Relaxed structures: Hg3Zn2SeTe4

Films of Hg3Zn2SeTe4 with (11-20) faces were cut to different thicknesses. Each has the bulk's composition, and bare surfaces. Indices refer to the conventional cell of the ordered crystal (R3m). The in-plane lattice was held at the bulk's, and all atoms relaxed.

The (11-20) surface of Hg3Zn2SeTe4 (R3m), 4.4 Å film, relaxed in PBEsol:
20
Lattice="18.3039 0 0 -1.0676 7.5817 0 0 0 15.2102" pbc="T T F"
Te 12.032 0.222 6.11
Te 4.517 1.666 6.12
Te 15.402 3.436 6.173
Te 7.536 4.673 6.354
Se 0.08 6.23 6.659
Hg 14.474 1.009 7.159
Zn 6.758 2.353 7.228
Zn 17.668 4.01 7.288
Hg 10.051 5.454 7.27
Hg 2.506 6.961 7.339
Zn 18.202 0.219 7.923
Hg 10.585 1.663 7.941
Hg 3.04 3.17 7.872
Zn 6.224 6.144 7.982
Hg 13.94 4.8 8.052
Se 0.614 2.439 8.551
Te 8.069 0.882 8.857
Te 14.869 7.227 9.037
Te 11.498 4.013 9.1
Te 3.984 5.457 9.09

The (11-20) surface of Hg3Zn2SeTe4 (R3m), 6.6 Å film, relaxed in PBEsol:
30
Lattice="18.3039 0 0 -1.0676 7.5817 0 0 0 17.4205" pbc="T T F"
Te 11.812 0.415 6.178
Te 4.316 1.941 6.207
Te 15.433 3.522 6.206
Te 7.381 4.818 6.424
Se -0.098 6.296 6.653
Hg 14.401 1.047 6.841
Hg 10.014 5.448 6.958
Hg 2.364 7.049 6.956
Zn 6.711 2.401 7.067
Zn -0.528 3.98 7.203
Te 8.057 0.909 8.71
Hg 10.945 1.262 8.71
Se 0.618 2.452 8.71
Hg 3.35 2.798 8.71
Te 11.619 4.022 8.71
Hg 14.487 4.368 8.71
Te 3.922 5.556 8.71
Zn 6.549 5.829 8.71
Te 14.807 7.184 8.71
Zn -0.869 7.406 8.71
Zn -0.528 3.98 10.217
Zn 6.711 2.401 10.353
Hg 10.014 5.448 10.463
Hg 2.364 7.049 10.465
Hg 14.401 1.047 10.58
Se -0.098 6.296 10.768
Te 7.381 4.818 10.997
Te 11.812 0.415 11.243
Te 4.316 1.941 11.214
Te 15.433 3.522 11.215

The (11-20) surface of Hg3Zn2SeTe4 (R3m), 8.8 Å film, relaxed in PBEsol:
40
Lattice="18.3039 0 0 -1.0676 7.5817 0 0 0 19.6307" pbc="T T F"
Te 11.946 0.356 6.038
Te 4.356 1.853 6.079
Te 15.477 3.474 6.102
Te 7.338 4.844 6.429
Se -0.067 6.306 6.787
Hg 14.466 1.044 6.957
Zn 6.654 2.439 7.132
Hg 9.943 5.533 7.055
Hg 2.405 7.065 7.137
Zn 17.689 4.014 7.347
Hg 10.802 1.457 8.306
Hg 14.185 4.539 8.303
Hg 3.17 2.919 8.356
Zn 6.485 5.917 8.645
Zn -0.883 7.478 8.745
Te 8.029 0.975 8.771
Se 0.55 2.495 8.817
Te 11.457 4.118 8.864
Te 3.88 5.567 8.909
Te 14.796 7.216 8.879
Te 4.414 1.776 10.722
Te 11.991 0.327 10.767
Te 15.33 3.425 10.752
Se 0.016 6.285 10.814
Zn -0.349 3.688 10.885
Te 7.495 4.766 10.86
Zn 7.018 2.126 10.986
Hg 14.719 0.748 11.328
Hg 10.269 5.248 11.324
Hg 2.636 6.709 11.274
Zn 18.223 0.223 12.283
Hg 2.939 3.274 12.494
Zn 6.12 6.23 12.498
Hg 10.477 1.742 12.576
Hg 13.932 4.835 12.674
Se 0.467 2.515 12.844
Te 7.872 1.053 13.202
Te 14.943 7.265 13.529
Te 11.412 4.146 13.592
Te 3.822 5.644 13.551
